Relaxed structures: TaCoTe2

Hydrostatic pressure was applied to TaCoTe2. The atoms and the lattice relaxed at each pressure.

TaCoTe2 (P21/c), relaxed in r2SCAN+D3(BJ) (VASP):
{"group": "P2_1/c", "cell": {"a": 8.161, "b": 6.275, "c": 7.722, "beta": 115.59}, "sites": [["Co", "4e", 0.1056, 0.1507, 0.0612], ["Ta", "4e", 0.0152, 0.5217, 0.8103], ["Te", "4e", 0.2299, 0.7415, 0.6448], ["Te", "4e", 0.3141, 0.2498, 0.9089]]}

TaCoTe2 (P21/c), relaxed in rev-vdW-DF2 (VASP):
{"group": "P2_1/c", "cell": {"a": 8.191, "b": 6.264, "c": 7.735, "beta": 115.76}, "sites": [["Co", "4e", 0.1073, 0.1499, 0.0595], ["Ta", "4e", 0.0151, 0.5206, 0.8093], ["Te", "4e", 0.2328, 0.7423, 0.6445], ["Te", "4e", 0.3176, 0.25, 0.9095]]}

TaCoTe2 (P21/c), at 1.5 GPa, relaxed in r2SCAN+D3(BJ) (VASP):
{"group": "P2_1/c", "cell": {"a": 8.02, "b": 6.228, "c": 7.685, "beta": 116.23}, "sites": [["Co", "4e", 0.1109, 0.1496, 0.0617], ["Ta", "4e", 0.0146, 0.5196, 0.8091], ["Te", "4e", 0.2342, 0.7409, 0.6437], ["Te", "4e", 0.3225, 0.2495, 0.912]]}

TaCoTe2 (P21/c), at 1.5 GPa, relaxed in rev-vdW-DF2 (VASP):
{"group": "P2_1/c", "cell": {"a": 8.052, "b": 6.215, "c": 7.7, "beta": 116.38}, "sites": [["Co", "4e", 0.1124, 0.149, 0.0599], ["Ta", "4e", 0.0144, 0.5185, 0.808], ["Te", "4e", 0.2373, 0.7421, 0.6432], ["Te", "4e", 0.3261, 0.2497, 0.9124]]}

TaCoTe2 (P21/c), at 3 GPa, relaxed in r2SCAN+D3(BJ) (VASP):
{"group": "P2_1/c", "cell": {"a": 7.94, "b": 6.188, "c": 7.638, "beta": 116.93}, "sites": [["Co", "4e", 0.1166, 0.1478, 0.0615], ["Ta", "4e", 0.0122, 0.5153, 0.8057], ["Te", "4e", 0.2366, 0.7413, 0.6389], ["Te", "4e", 0.3296, 0.2493, 0.9143]]}

TaCoTe2 (P21/c), at 3 GPa, relaxed in rev-vdW-DF2 (VASP):
{"group": "P2_1/c", "cell": {"a": 7.967, "b": 6.173, "c": 7.665, "beta": 116.87}, "sites": [["Co", "4e", 0.1164, 0.1482, 0.0602], ["Ta", "4e", 0.013, 0.5161, 0.806], ["Te", "4e", 0.2401, 0.7422, 0.6411], ["Te", "4e", 0.3322, 0.2495, 0.9147]]}

TaCoTe2 (P21/c), at 4.5 GPa, relaxed in r2SCAN+D3(BJ) (VASP):
{"group": "P2_1/c", "cell": {"a": 7.877, "b": 6.154, "c": 7.603, "beta": 117.36}, "sites": [["Co", "4e", 0.12, 0.1471, 0.0618], ["Ta", "4e", 0.0105, 0.5128, 0.8037], ["Te", "4e", 0.2387, 0.7412, 0.6364], ["Te", "4e", 0.3345, 0.2492, 0.9162]]}

TaCoTe2 (P21/c), at 4.5 GPa, relaxed in rev-vdW-DF2 (VASP):
{"group": "P2_1/c", "cell": {"a": 7.903, "b": 6.137, "c": 7.635, "beta": 117.21}, "sites": [["Co", "4e", 0.1192, 0.1478, 0.0607], ["Ta", "4e", 0.012, 0.5146, 0.8048], ["Te", "4e", 0.2424, 0.7421, 0.64], ["Te", "4e", 0.3366, 0.2492, 0.9166]]}

TaCoTe2 (P21/c), at 6 GPa, relaxed in r2SCAN+D3(BJ) (VASP):
{"group": "P2_1/c", "cell": {"a": 7.826, "b": 6.122, "c": 7.575, "beta": 117.72}, "sites": [["Co", "4e", 0.1225, 0.1468, 0.0623], ["Ta", "4e", 0.0089, 0.5106, 0.802], ["Te", "4e", 0.2405, 0.7412, 0.6342], ["Te", "4e", 0.3384, 0.2492, 0.9181]]}
